Computed properties of HfMnRu2 (P4/mmm)

HfMnRu2 was derived from NbMnRu2 (P4/mmm) by replacing Nb by Hf.

We optimised the atoms and lattice with plane-wave r2SCAN in our DFT code, keeping the symmetry. For comparison we relaxed it with the hybrid HSE06 (our DFT code) and PBEsol (our DFT code).

Computing times, on virtual CPUs of a shared Intel Xeon server
Method | k-points | One run
r2SCAN (our DFT code) | 8×8×11 | 2.2 min on 1 CPU
PBEsol (our DFT code) | 8×8×11 | 73 s on 1 CPU
r2SCAN-L (VASP) | 8×8×11 | not given
r2SCAN (our DFT code, second run) | 8×8×11 | 71 s on 1 CPU
HSE06 (our DFT code) | 7×7×9 | 76 s on 6 CPUs
PBEsol+DMFT (w2dynamics) | 18×14×14 | not given
One run is the wall time to compute the 4-atom cell from scratch, at fixed geometry with those k-points, plus any analysis of its bands, orbitals and charges, which differs between methods. DMFT's k-points and times are for primitive cells, which can have fewer atoms, and one run covers its bands and all the iterations of its loop.

r2SCAN tends to overstate a metal's moments. The formation energy's elemental references include antiferromagnetic fcc Mn. HSE06 tends to make a metal's bands too wide and its moments too large, so a GGA is often nearer to measurement. The density of states is a broadened average over interpolated bands, and can be 20% or more from the value at the Fermi level itself. Bulk HfMnRu2 was computed with parallel spins. At its relaxed geometry under PBEsol, the lower of two antiparallel starts ends about 40 meV per magnetic atom higher, and no other order was tried.

Property | Method and value
Formation energy (eV/atom) | r2SCAN gives −0.485, HSE06 gives −0.538, PBEsol gives −0.289
Spin moment per atom (μB) | r2SCAN gives 0.86, HSE06 gives 0.89, PBEsol gives 0.83
Volume per atom (Å³) | r2SCAN gives 15.24, HSE06 gives 15.38, PBEsol gives 14.77
Bulk modulus (GPa) | PBEsol gives 216
Density of states at E_F (states/eV per atom) | r2SCAN gives 0.47, HSE06 gives 0.38, PBEsol gives 0.52
Shear modulus (GPa) | PBEsol gives 109

It has no band gap in r2SCAN. It has none in HSE06 either. RPA@PBEsol in the program VASP has no result, as its orbitals don't keep the cell's spin state. Dynamical mean-field theory (PBEsol+DMFT in w2dynamics; U = 6 eV and J = 0.76 eV on Mn d; U = 4.7 eV and J = 0.62 eV on Ru d) describes the paramagnet at 600 K. Such results depend on U and J. The paramagnet is a bad metal, in which d electrons of Mn scatter too strongly to form quasiparticles, so it has no mass enhancement. It has unscreened d moments of up to 3.5 μB.

At 0 K, r2SCAN finds no imaginary vibration at the zone centre.

The crystal is tetragonal (P4/mmm). Its primitive cell in fractional coordinates:
a, b, c = 4.376, 4.376, 3.182 Å; α, β, γ = 90°, 90°, 90°
Mn 0.5 0.5 0
Hf 0 0 0
Ru 0 0.5 0.5
Ru 0.5 0 0.5